Relaxed structures: Sr2IrPtSi2

Shear strain was applied to Sr2IrPtSi2 between [100] and [001]. The strain is the decrease of the right angle between them, in hundredths of a radian. Only the atoms relaxed in the strained cells.

Sr2IrPtSi2 (P-4m2), relaxed in PBEsol (Quantum ESPRESSO):
{"group": "P-4m2", "cell": {"a": 4.023, "c": 8.473}, "sites": [["Ir", "1b", 0.5, 0.5, 0], ["Pt", "1a", 0, 0, 0], ["Si", "2g", 0, 0.5, 0.8393], ["Sr", "2g", 0, 0.5, 0.3183]]}

Sr2IrPtSi2 (P-4m2), relaxed in mBEEF (VASP):
{"group": "P-4m2", "cell": {"a": 4.001, "c": 9.249}, "sites": [["Ir", "1b", 0.5, 0.5, 0], ["Pt", "1a", 0, 0, 0], ["Si", "2g", 0, 0.5, 0.8556], ["Sr", "2g", 0, 0.5, 0.3029]]}

Sr2IrPtSi2 (P-4m2), relaxed in BLYP (SIESTA):
{"group": "P-4m2", "cell": {"a": 4.162, "c": 8.714}, "sites": [["Ir", "1b", 0.5, 0.5, 0], ["Pt", "1a", 0, 0, 0], ["Si", "2g", 0, 0.5, 0.8405], ["Sr", "2g", 0, 0.5, 0.316]]}

Sr2IrPtSi2 (P-4m2), +1.8% shear strain between [100] and [001], relaxed in r2SCAN (VASP):
{"group": "Pm", "cell": {"a": 4.042, "b": 4.041, "c": 9.049, "beta": 91.03}, "sites": [["Ir", "1b", 0.4997, 0.5, 0], ["Pt", "1a", 0.0003, 0, 0], ["Si", "1a", 0.4952, 0, 0.8515], ["Si", "1b", 0.0047, 0.5, 0.1484], ["Sr", "1a", 0.5086, 0, 0.3076], ["Sr", "1b", 0.9915, 0.5, 0.6924]]}

Sr2IrPtSi2 (P-4m2), +1.8% shear strain between [100] and [001], relaxed in PBEsol (Quantum ESPRESSO):
{"group": "Pm", "cell": {"a": 4.021, "b": 4.02, "c": 8.501, "beta": 91.03}, "sites": [["Ir", "1b", 0.4996, 0.5, 0], ["Pt", "1a", 0.0003, 0, 0], ["Si", "1a", 0.4954, 0, 0.8398], ["Si", "1b", 0.0044, 0.5, 0.1602], ["Sr", "1a", 0.5075, 0, 0.3178], ["Sr", "1b", 0.9927, 0.5, 0.6822]]}

Sr2IrPtSi2 (P-4m2), +1.8% shear strain between [100] and [001], relaxed in mBEEF (VASP):
{"group": "Pm", "cell": {"a": 4.001, "b": 4.001, "c": 9.249, "beta": 91.04}, "sites": [["Ir", "1b", 0.4997, 0.5, 0], ["Pt", "1a", 0.0002, 0, 0], ["Si", "1a", 0.4949, 0, 0.8556], ["Si", "1b", 0.005, 0.5, 0.1444], ["Sr", "1a", 0.5096, 0, 0.3028], ["Sr", "1b", 0.9906, 0.5, 0.6972]]}

Sr2IrPtSi2 (P-4m2), +1.8% shear strain between [100] and [001], relaxed in BLYP (SIESTA):
{"group": "Pm", "cell": {"a": 4.161, "b": 4.161, "c": 8.721, "beta": 91.03}, "sites": [["Ir", "1b", 0.4997, 0.5, 0], ["Pt", "1a", 0.0003, 0, 0], ["Si", "1a", 0.4956, 0, 0.8406], ["Si", "1b", 0.0043, 0.5, 0.1594], ["Sr", "1a", 0.5071, 0, 0.3159], ["Sr", "1b", 0.9931, 0.5, 0.6841]]}

Sr2IrPtSi2 (P-4m2), +3.6% shear strain between [100] and [001], relaxed in r2SCAN (VASP):
{"group": "Pm", "cell": {"a": 4.042, "b": 4.041, "c": 9.049, "beta": 92.07}, "sites": [["Ir", "1b", 0.4994, 0.5, 0], ["Pt", "1a", 0.0005, 0, 0], ["Si", "1a", 0.4903, 0, 0.8515], ["Si", "1b", 0.0095, 0.5, 0.1485], ["Sr", "1a", 0.5177, 0, 0.3074], ["Sr", "1b", 0.9826, 0.5, 0.6926]]}

Sr2IrPtSi2 (P-4m2), +3.6% shear strain between [100] and [001], relaxed in PBEsol (Quantum ESPRESSO):
{"group": "Pm", "cell": {"a": 4.021, "b": 4.02, "c": 8.502, "beta": 92.06}, "sites": [["Ir", "1b", 0.4993, 0.5, 0], ["Pt", "1a", 0.0007, 0, 0], ["Si", "1a", 0.4908, 0, 0.8398], ["Si", "1b", 0.0089, 0.5, 0.1602], ["Sr", "1a", 0.5153, 0, 0.3176], ["Sr", "1b", 0.9851, 0.5, 0.6824]]}

Sr2IrPtSi2 (P-4m2), +3.6% shear strain between [100] and [001], relaxed in mBEEF (VASP):
{"group": "Pm", "cell": {"a": 4.002, "b": 4.001, "c": 9.25, "beta": 92.07}, "sites": [["Ir", "1b", 0.4995, 0.5, 0], ["Pt", "1a", 0.0004, 0, 0], ["Si", "1a", 0.4897, 0, 0.8556], ["Si", "1b", 0.0101, 0.5, 0.1444], ["Sr", "1a", 0.5193, 0, 0.3026], ["Sr", "1b", 0.981, 0.5, 0.6974]]}

Sr2IrPtSi2 (P-4m2), +3.6% shear strain between [100] and [001], relaxed in BLYP (SIESTA):
{"group": "Pm", "cell": {"a": 4.162, "b": 4.161, "c": 8.722, "beta": 92.06}, "sites": [["Ir", "1b", 0.4994, 0.5, 0], ["Pt", "1a", 0.0006, 0, 0], ["Si", "1a", 0.491, 0, 0.8406], ["Si", "1b", 0.0086, 0.5, 0.1595], ["Sr", "1a", 0.5144, 0, 0.3156], ["Sr", "1b", 0.9859, 0.5, 0.6843]]}

Sr2IrPtSi2 (P-4m2), +5.4% shear strain between [100] and [001], relaxed in r2SCAN (VASP):
{"group": "Pm", "cell": {"a": 4.043, "b": 4.041, "c": 9.051, "beta": 93.1}, "sites": [["Ir", "1b", 0.4991, 0.5, 0], ["Pt", "1a", 0.0008, 0, 0], ["Si", "1a", 0.4853, 0, 0.8514], ["Si", "1b", 0.0144, 0.5, 0.1486], ["Sr", "1a", 0.5266, 0, 0.3069], ["Sr", "1b", 0.9737, 0.5, 0.6931]]}

Sr2IrPtSi2 (P-4m2), +5.4% shear strain between [100] and [001], relaxed in PBEsol (Quantum ESPRESSO):
{"group": "Pm", "cell": {"a": 4.022, "b": 4.02, "c": 8.504, "beta": 93.09}, "sites": [["Ir", "1b", 0.4989, 0.5, 0], ["Pt", "1a", 0.001, 0, 0.0001], ["Si", "1a", 0.4864, 0, 0.8397], ["Si", "1b", 0.0132, 0.5, 0.1603], ["Sr", "1a", 0.5215, 0, 0.3176], ["Sr", "1b", 0.979, 0.5, 0.6823]]}

Sr2IrPtSi2 (P-4m2), +5.4% shear strain between [100] and [001], relaxed in mBEEF (VASP):
{"group": "Pm", "cell": {"a": 4.003, "b": 4.001, "c": 9.252, "beta": 93.1}, "sites": [["Ir", "1b", 0.4993, 0.5, 0], ["Pt", "1a", 0.0006, 0, 0], ["Si", "1a", 0.4844, 0, 0.8555], ["Si", "1b", 0.0153, 0.5, 0.1445], ["Sr", "1a", 0.5295, 0, 0.3023], ["Sr", "1b", 0.9709, 0.5, 0.6977]]}

Sr2IrPtSi2 (P-4m2), +5.4% shear strain between [100] and [001], relaxed in BLYP (SIESTA):
{"group": "Pm", "cell": {"a": 4.162, "b": 4.161, "c": 8.724, "beta": 93.09}, "sites": [["Ir", "1b", 0.4991, 0.5, 0], ["Pt", "1a", 0.0009, 0, 0], ["Si", "1a", 0.4864, 0, 0.8405], ["Si", "1b", 0.0131, 0.5, 0.1595], ["Sr", "1a", 0.522, 0, 0.3153], ["Sr", "1b", 0.9785, 0.5, 0.6847]]}
